Relaxed structures: Ba2SrCaC4O12

In Ba2SrCaC4O12, every Sr atom was replaced by Mg, Zn or Cd. Each began in the structure of Ba2SrCaC4O12, and the atoms and the lattice relaxed within its symmetry.

Ba2SrCaC4O12 (Pm), relaxed in r2SCAN (our DFT code):
{"group": "Pm", "cell": {"a": 6.642, "b": 5.277, "c": 8.268, "beta": 105.24}, "sites": [["Ba", "1a", 0.2102, 0, 0.3547], ["Ba", "1b", 0.783, 0.5, 0.6394], ["C", "1a", 0.7453, 0, 0.3964], ["C", "1a", 0.7546, 0, 0.8851], ["C", "1b", 0.2457, 0.5, 0.5899], ["C", "1b", 0.2537, 0.5, 0.1291], ["Ca", "1b", 0.7031, 0.5, 0.1281], ["O", "1a", 0.6379, 0, 0.5041], ["O", "1a", 0.9293, 0, 0.8513], ["O", "1b", 0.0703, 0.5, 0.1484], ["O", "1b", 0.364, 0.5, 0.4905], ["O", "2c", 0.1814, 0.2897, 0.6383], ["O", "2c", 0.3529, 0.2909, 0.1209], ["O", "2c", 0.6606, 0.2115, 0.8994], ["O", "2c", 0.805, 0.2108, 0.3445], ["Sr", "1a", 0.3032, 0, 0.8768]]}

Ba2SrCaC4O12 (Pm), relaxed in mBEEF (VASP):
{"group": "Pm", "cell": {"a": 6.704, "b": 5.323, "c": 8.389, "beta": 104.93}, "sites": [["Ba", "1a", 0.2153, 0, 0.3584], ["Ba", "1b", 0.7798, 0.5, 0.6362], ["C", "1a", 0.7467, 0, 0.3936], ["C", "1a", 0.7528, 0, 0.8841], ["C", "1b", 0.2456, 0.5, 0.5939], ["C", "1b", 0.2537, 0.5, 0.1288], ["Ca", "1b", 0.7072, 0.5, 0.1268], ["O", "1a", 0.6376, 0, 0.4982], ["O", "1a", 0.9251, 0, 0.849], ["O", "1b", 0.0729, 0.5, 0.1497], ["O", "1b", 0.3649, 0.5, 0.4972], ["O", "2c", 0.1812, 0.2917, 0.6406], ["O", "2c", 0.3511, 0.2927, 0.1198], ["O", "2c", 0.6603, 0.2094, 0.8992], ["O", "2c", 0.8069, 0.2088, 0.3436], ["Sr", "1a", 0.2995, 0, 0.8777]]}

Ba2CaMgC4O12 (Pm), unstable to distortion according to a learned potential, relaxed in PBEsol (our DFT code):
{"group": "Pm", "cell": {"a": 6.552, "b": 5.102, "c": 7.876, "beta": 107.95}, "sites": [["Ba", "1a", 0.2129, 0, 0.357], ["Ba", "1b", 0.7939, 0.5, 0.6512], ["C", "1a", 0.7537, 0, 0.3961], ["C", "1a", 0.7545, 0, 0.8792], ["C", "1b", 0.2424, 0.5, 0.0971], ["C", "1b", 0.2579, 0.5, 0.6279], ["Ca", "1b", 0.6894, 0.5, 0.1135], ["Mg", "1a", 0.2645, 0, 0.8792], ["O", "1a", 0.6351, 0, 0.4983], ["O", "1a", 0.9411, 0, 0.8576], ["O", "1b", 0.0635, 0.5, 0.1271], ["O", "1b", 0.355, 0.5, 0.5093], ["O", "2c", 0.2004, 0.2807, 0.6824], ["O", "2c", 0.3422, 0.2815, 0.0866], ["O", "2c", 0.6559, 0.216, 0.8863], ["O", "2c", 0.8196, 0.218, 0.3479]]}

Ba2CaZnC4O12 (Pm), unstable to distortion according to a learned potential, relaxed in PBEsol (our DFT code):
{"group": "Pm", "cell": {"a": 6.618, "b": 5.079, "c": 7.777, "beta": 107.67}, "sites": [["Ba", "1a", 0.2139, 0, 0.3523], ["Ba", "1b", 0.8025, 0.5, 0.6617], ["C", "1a", 0.736, 0, 0.8768], ["C", "1a", 0.757, 0, 0.3984], ["C", "1b", 0.2431, 0.5, 0.0915], ["C", "1b", 0.2588, 0.5, 0.6297], ["Ca", "1b", 0.6896, 0.5, 0.1203], ["O", "1a", 0.6326, 0, 0.4956], ["O", "1a", 0.9173, 0, 0.8565], ["O", "1b", 0.0581, 0.5, 0.107], ["O", "1b", 0.3579, 0.5, 0.5119], ["O", "2c", 0.1974, 0.2795, 0.6832], ["O", "2c", 0.3472, 0.2806, 0.0907], ["O", "2c", 0.6318, 0.2154, 0.8842], ["O", "2c", 0.826, 0.2187, 0.352], ["Zn", "1a", 0.3285, 0, 0.8781]]}

Ba2CaCdC4O12 (Pm), relaxed in PBEsol (our DFT code):
{"group": "Pm", "cell": {"a": 6.546, "b": 5.178, "c": 7.989, "beta": 106.4}, "sites": [["Ba", "1a", 0.2137, 0, 0.3574], ["Ba", "1b", 0.7916, 0.5, 0.6491], ["C", "1a", 0.7477, 0, 0.8799], ["C", "1a", 0.7514, 0, 0.3976], ["C", "1b", 0.2478, 0.5, 0.1115], ["C", "1b", 0.2516, 0.5, 0.609], ["Ca", "1b", 0.6962, 0.5, 0.122], ["Cd", "1a", 0.3078, 0, 0.8809], ["O", "1a", 0.6366, 0, 0.5034], ["O", "1a", 0.9303, 0, 0.8547], ["O", "1b", 0.0605, 0.5, 0.1265], ["O", "1b", 0.3609, 0.5, 0.4989], ["O", "2c", 0.1872, 0.2842, 0.6591], ["O", "2c", 0.3525, 0.2859, 0.109], ["O", "2c", 0.6467, 0.2139, 0.8893], ["O", "2c", 0.8155, 0.215, 0.3471]]}

Ba2CaCdC4O12 (Pm), relaxed in mBEEF (VASP):
{"group": "Pm", "cell": {"a": 6.641, "b": 5.247, "c": 8.186, "beta": 106.08}, "sites": [["Ba", "1a", 0.2172, 0, 0.3594], ["Ba", "1b", 0.7886, 0.5, 0.6474], ["C", "1a", 0.7469, 0, 0.8803], ["C", "1a", 0.752, 0, 0.394], ["C", "1b", 0.2479, 0.5, 0.1105], ["C", "1b", 0.2518, 0.5, 0.6132], ["Ca", "1b", 0.6999, 0.5, 0.1208], ["Cd", "1a", 0.3022, 0, 0.8811], ["O", "1a", 0.6376, 0, 0.4961], ["O", "1a", 0.9251, 0, 0.853], ["O", "1b", 0.0655, 0.5, 0.1287], ["O", "1b", 0.3599, 0.5, 0.5064], ["O", "2c", 0.1889, 0.2879, 0.6622], ["O", "2c", 0.3494, 0.2893, 0.106], ["O", "2c", 0.6492, 0.2104, 0.8911], ["O", "2c", 0.8151, 0.2115, 0.3453]]}
